Relaxed structures: Ge2OF2

Biaxial strain was applied to Ge2OF2 in the (001) plane. Positive strain is tensile. The atoms and the rest of the lattice relaxed, so that the only stress is the imposed one.

Ge2OF2 (C2/m), relaxed in vdW-DF-cx (SIESTA):
{"group": "C2/m", "cell": {"a": 8.523, "b": 7.529, "c": 4.933, "beta": 100.59}, "sites": [["F", "8j", 0.1691, 0.3113, 0.1948], ["Ge", "4h", 0, 0.2971, 0.5], ["Ge", "4i", 0.2149, 0, 0.9859], ["O", "4i", 0.1179, 0.5, 0.6921]]}

Ge2OF2 (C2/m), -0.5% biaxial strain in the (001) plane, relaxed in r2SCAN+rVV10 (VASP) (doubtful: two programs disagree under rev-vdW-DF2):
{"group": "C2/m", "cell": {"a": 8.58, "b": 7.632, "c": 4.77, "beta": 100.55}, "sites": [["F", "8j", 0.1713, 0.3248, 0.1994], ["Ge", "4h", 0, 0.3054, 0.5], ["Ge", "4i", 0.2197, 0, 0.9828], ["O", "4i", 0.112, 0.5, 0.6991]]}

Ge2OF2 (C2/m), -0.5% biaxial strain in the (001) plane, relaxed in rev-vdW-DF2 (VASP) (doubtful: two programs disagree under rev-vdW-DF2):
{"group": "C2/m", "cell": {"a": 8.664, "b": 7.769, "c": 4.871, "beta": 100.69}, "sites": [["F", "8j", 0.1706, 0.3226, 0.1991], ["Ge", "4h", 0, 0.3071, 0.5], ["Ge", "4i", 0.222, 0, 0.9819], ["O", "4i", 0.1125, 0.5, 0.6986]]}

Ge2OF2 (C2/m), -0.5% biaxial strain in the (001) plane, relaxed in vdW-DF-cx (SIESTA):
{"group": "C2/m", "cell": {"a": 8.478, "b": 7.493, "c": 4.953, "beta": 100.71}, "sites": [["F", "8j", 0.1679, 0.3106, 0.1928], ["Ge", "4h", 0, 0.2962, 0.5], ["Ge", "4i", 0.2142, 0, 0.9856], ["O", "4i", 0.1194, 0.5, 0.6903]]}

Ge2OF2 (C2/m), -1% biaxial strain in the (001) plane, relaxed in r2SCAN+rVV10 (VASP) (doubtful: two programs disagree under rev-vdW-DF2):
{"group": "C2/m", "cell": {"a": 8.537, "b": 7.594, "c": 4.785, "beta": 100.66}, "sites": [["F", "8j", 0.1705, 0.3241, 0.1983], ["Ge", "4h", 0, 0.3045, 0.5], ["Ge", "4i", 0.2189, 0, 0.9821], ["O", "4i", 0.1132, 0.5, 0.6981]]}

Ge2OF2 (C2/m), -1% biaxial strain in the (001) plane, relaxed in rev-vdW-DF2 (VASP) (doubtful: two programs disagree under rev-vdW-DF2):
{"group": "C2/m", "cell": {"a": 8.621, "b": 7.73, "c": 4.884, "beta": 100.74}, "sites": [["F", "8j", 0.1704, 0.3219, 0.1986], ["Ge", "4h", 0, 0.3061, 0.5], ["Ge", "4i", 0.221, 0, 0.9821], ["O", "4i", 0.1133, 0.5, 0.698]]}

Ge2OF2 (C2/m), -1% biaxial strain in the (001) plane, relaxed in vdW-DF-cx (SIESTA):
{"group": "C2/m", "cell": {"a": 8.435, "b": 7.456, "c": 4.965, "beta": 100.76}, "sites": [["F", "8j", 0.1678, 0.3102, 0.1929], ["Ge", "4h", 0, 0.2953, 0.5], ["Ge", "4i", 0.213, 0, 0.986], ["O", "4i", 0.1202, 0.5, 0.6898]]}

Ge2OF2 (C2/m), -1.5% biaxial strain in the (001) plane, relaxed in r2SCAN+rVV10 (VASP) (doubtful: two programs disagree under rev-vdW-DF2):
{"group": "C2/m", "cell": {"a": 8.494, "b": 7.556, "c": 4.8, "beta": 100.75}, "sites": [["F", "8j", 0.1697, 0.3234, 0.1971], ["Ge", "4h", 0, 0.3036, 0.5], ["Ge", "4i", 0.2181, 0, 0.9816], ["O", "4i", 0.1143, 0.5, 0.6971]]}

Ge2OF2 (C2/m), -1.5% biaxial strain in the (001) plane, relaxed in rev-vdW-DF2 (VASP) (doubtful: two programs disagree under rev-vdW-DF2):
{"group": "C2/m", "cell": {"a": 8.577, "b": 7.691, "c": 4.899, "beta": 100.8}, "sites": [["F", "8j", 0.1698, 0.3211, 0.1975], ["Ge", "4h", 0, 0.3052, 0.5], ["Ge", "4i", 0.2202, 0, 0.9821], ["O", "4i", 0.1143, 0.5, 0.697]]}

Ge2OF2 (C2/m), -1.5% biaxial strain in the (001) plane, relaxed in vdW-DF-cx (SIESTA):
{"group": "C2/m", "cell": {"a": 8.393, "b": 7.418, "c": 4.977, "beta": 100.86}, "sites": [["F", "8j", 0.1669, 0.3094, 0.1916], ["Ge", "4h", 0, 0.2941, 0.5], ["Ge", "4i", 0.212, 0, 0.986], ["O", "4i", 0.1215, 0.5, 0.6885]]}

Ge2OF2 (C2/m), -1.5% biaxial strain in the (001) plane, other dimensions held, relaxed in r2SCAN+rVV10 (VASP) (doubtful: two programs disagree under rev-vdW-DF2):
{"group": "C2/m", "cell": {"a": 8.494, "b": 7.556, "c": 4.753, "beta": 100.32}, "sites": [["F", "8j", 0.1715, 0.3233, 0.1988], ["Ge", "4h", 0, 0.3034, 0.5], ["Ge", "4i", 0.217, 0, 0.9846], ["O", "4i", 0.1134, 0.5, 0.698]]}

Ge2OF2 (C2/m), -1.5% biaxial strain in the (001) plane, other dimensions held, relaxed in rev-vdW-DF2 (VASP) (doubtful: two programs disagree under rev-vdW-DF2):
{"group": "C2/m", "cell": {"a": 8.577, "b": 7.691, "c": 4.856, "beta": 100.49}, "sites": [["F", "8j", 0.1708, 0.321, 0.1985], ["Ge", "4h", 0, 0.3049, 0.5], ["Ge", "4i", 0.2193, 0, 0.984], ["O", "4i", 0.1138, 0.5, 0.6975]]}

Ge2OF2 (C2/m), -1.5% biaxial strain in the (001) plane, other dimensions held, relaxed in vdW-DF-cx (SIESTA):
{"group": "C2/m", "cell": {"a": 8.393, "b": 7.418, "c": 4.934, "beta": 100.51}, "sites": [["F", "8j", 0.1674, 0.3093, 0.1919], ["Ge", "4h", 0, 0.2939, 0.5], ["Ge", "4i", 0.2112, 0, 0.9877], ["O", "4i", 0.1213, 0.5, 0.6884]]}
